Hf4GaC2Se (P-6m2)

The starting structure is a calculated one from the Open Quantum Materials Database.

Method
r2SCAN: meta-GGA DFT (our DFT code), gave the structure
PBEsol: plane-wave DFT (our DFT code), relaxed for itself

Computing times, on virtual CPUs of a shared AMD EPYC server
Method | k-points | One run
r2SCAN (our DFT code) | 13×13×3 | 79 s on 1 CPU
PBEsol (our DFT code) | 13×13×3 | 57 s on 1 CPU
r2SCAN+rVV10 (VASP) | 13×13×3 | not given
TASK (VASP) | 13×13×3 | not given
HSE06 (our DFT code) | 11×11×3 | 54 s on 8 CPUs
HISS+SOC (our DFT code) | 11×11×3 | 4.1 min on 16 CPUs
One run is the wall time to compute the 8-atom cell from scratch, at fixed geometry with those k-points, plus any analysis of its bands, orbitals and charges, which differs between methods.

The formation energy's elemental references include diamond-cubic C. The resistivity is only the part that phonons cause in a perfect, ordered crystal, by the Boltzmann equation with harmonic phonons and no thermal expansion. In tests, half of 74 compounds measured 1.1 to 2 times r2SCAN's value, or 1.2 to 2.1 times PBEsol's, in part from their defects. A quarter measured more, carbides often several times as much, and a few about a third less than was computed. Spin-orbit coupling is left out, and can matter with Hf: in tests with Ta, W, Re, Ir and Pt, leaving it out put the resistivity 4 to 36% low. The mean over directions is the inverse of the mean conductivity, and is near a polycrystal's value.

Structure
The crystal is hexagonal (P-6m2). Its primitive cell in JSON:
{"lattice_angstrom": [[3.3564, 0.0, 0.0], [-1.6782, 2.9067, 0.0], [0.0, 0.0, 13.1527]], "species": ["C", "C", "Ga", "Se", "Hf", "Hf", "Hf", "Hf"], "fractional": [[0.6667, 0.3333, 0.2607], [0.6667, 0.3333, 0.7393], [0.0, 0.0, 0.0], [0.3333, 0.6667, 0.5], [0.0, 0.0, 0.3523], [0.0, 0.0, 0.6477], [0.3333, 0.6667, 0.1676], [0.3333, 0.6667, 0.8324]]}

Properties
Property | Method and value
Formation energy (eV/atom) | r2SCAN gives −1.092, PBEsol gives −1.025
Volume per atom (Å³) | r2SCAN gives 16.04, PBEsol gives 15.69
Resistivity from phonons at 300 K (mean over directions), in μΩ cm | r2SCAN gives 19.0, PBEsol gives 17.9
Bulk modulus (GPa) | PBEsol gives 159

It has no band gap in r2SCAN, and the states at the Fermi level are mainly Hf d. It has none in HSE06 or HISS+SOC either.

Stability
At 0 K, r2SCAN finds no imaginary vibration in a supercell of 400 atoms.